Crystal record: ZnHg2S2Se (Cmc21)

This crystal was modelled from CdHg2S2Se (Cmc21) by replacing Cd by Zn.

How was it computed?
We optimised the atoms and lattice with plane-wave HSE06 in VASP, keeping the symmetry. For comparison we relaxed it with r2SCAN (VASP) and the machine-learned potential PET-OMat-S.

Computing times, on virtual CPUs of a shared Intel Xeon server
Method | k-points | One run
HSE06 (VASP) | 3×3×3 | 9.1 min on 16 CPUs
r2SCAN (VASP) | 4×4×4 | 4.2 min on 6 CPUs
TPSSh (VASP) | 2×2×2 | 6.5 min on 4 CPUs
PET-OMat-S | n/a | under 1 s on 1 CPU
One run is the wall time to compute the 12-atom cell from scratch, at fixed geometry with those k-points, plus any analysis of its bands, orbitals and charges, which differs between methods. Semilocal runs correct the energies, forces and stresses of HSE06 (VASP) for a coarse k-mesh, and a single run's time leaves them out.

Spin-orbit coupling is left out of the properties listed below, though the crystal holds Hg. The formation energy's elemental references include the S8 molecule. The HSE06 k-mesh is coarse, which can put its gap about 0.05 eV off.

Where are the atoms?
data_ZnHg2S2Se
_symmetry_space_group_name_H-M 'Cmc21'
_symmetry_Int_Tables_number 36
_cell_length_a 12.316
_cell_length_b 7.168
_cell_length_c 6.777
_cell_angle_alpha 90
_cell_angle_beta 90
_cell_angle_gamma 90
loop_
_atom_site_label
_atom_site_fract_x
_atom_site_fract_y
_atom_site_fract_z
S1 0.1587 0.1731 0.1195
Se1 0 0.6468 0.1515
Zn1 0 0.3252 0.0171
Hg1 0.1662 0.1665 0.4981

What does the calculation predict?
Property | HSE06 | r2SCAN | PET-OMat-S
Band gap (eV) | 1.05 | 0.46 | n/a
Formation energy (eV/atom) | −0.454 | −0.436 | −0.344
Volume per atom (Å³) | 24.93 | 24.82 | 25.70
Bulk modulus (GPa) | n/a | n/a | 51
Harmonic-mean electron mass (m_e) | n/a | 0.054 | n/a
Harmonic-mean hole mass (m_e) | n/a | 0.19 | n/a

In HSE06 the gap is direct; the valence edge is mainly S p and Se p. PBEsol in the program Quantum ESPRESSO disagrees on the band gap, giving 0.04 eV. WC in the program GPAW disagrees on the band gap, giving 0.06 eV.

What is known of its stability?
At 0 K, PET-OMat-S finds no imaginary vibration in a supercell of 24 atoms.